Relaxed structures: YSc2InN4

In YSc2InN4, one N atom in 16 (next to 2 In, 3 Sc and 1 Y) was replaced by C or Si. All runs used one cell of 32 atoms, in which the atoms and the lattice relaxed.

C substituting for N (next to 2 In, 3 Sc and 1 Y) in YSc2InN4 (I-4m2), 1 in 16, spin-polarized, relaxed in PBE (VASP):
32
Lattice="-4.6719 4.6936 0 -4.6719 -4.6936 0 4.6719 0 9.3843" pbc="T T T"
Y -4.672 0 0.002
N -4.672 -2.344 0.104
N -4.672 2.344 0.104
Sc -4.672 -2.328 2.345
N -2.336 -2.347 2.264
In -7.051 0 2.34
In -2.293 0 2.34
Sc -4.672 2.328 2.345
N -2.336 2.347 2.264
N -4.672 0 2.425
C 0 0 2.429
N -4.672 -2.338 4.59
N -4.672 2.338 4.59
Y -2.336 -2.347 4.691
Sc -4.672 0 4.696
Sc 0 0 4.735
Y -2.336 2.347 4.691
N -2.35 0 4.835
N 2.35 0 4.835
In 0 -2.347 7.038
N -4.672 0 6.962
Sc -2.337 0 7.038
N 0 0 6.962
Sc 2.337 0 7.038
In 0 2.347 7.038
N -2.336 -2.347 7.118
N -2.336 2.347 7.118
N -2.328 0 9.245
N 2.328 0 9.245
Sc -2.336 -2.347 9.377
Y -4.672 0 9.351
Sc -2.336 2.347 9.377

Si substituting for N (next to 2 In, 3 Sc and 1 Y) in YSc2InN4 (I-4m2), 1 in 16, spin-polarized, relaxed in PBE (VASP):
32
Lattice="-4.6606 4.7005 0 -4.6606 -4.7005 0 4.6606 0 9.9009" pbc="T T T"
N -4.661 -2.328 0.157
N -4.661 2.328 0.157
In -6.901 0 2.155
In -2.42 0 2.155
Sc -4.661 -2.161 2.314
Sc -4.661 2.161 2.314
N -2.33 -2.35 2.409
N -2.33 2.35 2.409
N -4.661 0 2.523
Si 0 0 2.767
Y -2.33 -2.35 4.854
Y -2.33 2.35 4.854
N -4.661 -2.289 5.063
Sc -4.661 0 5.117
N -4.661 2.289 5.063
N -2.35 0 5.289
Sc 0 0 5.308
N 2.35 0 5.289
In 0 -2.376 7.351
N -4.661 0 7.41
Sc -2.368 0 7.412
N 0 0 7.43
Sc 2.368 0 7.412
In 0 2.376 7.351
N -2.33 -2.35 7.602
N -2.33 2.35 7.602
N -2.318 0 9.718
Y 0 0 9.708
N 2.318 0 9.718
Sc -2.33 -2.35 9.764
Y -4.661 0 9.775
Sc -2.33 2.35 9.764
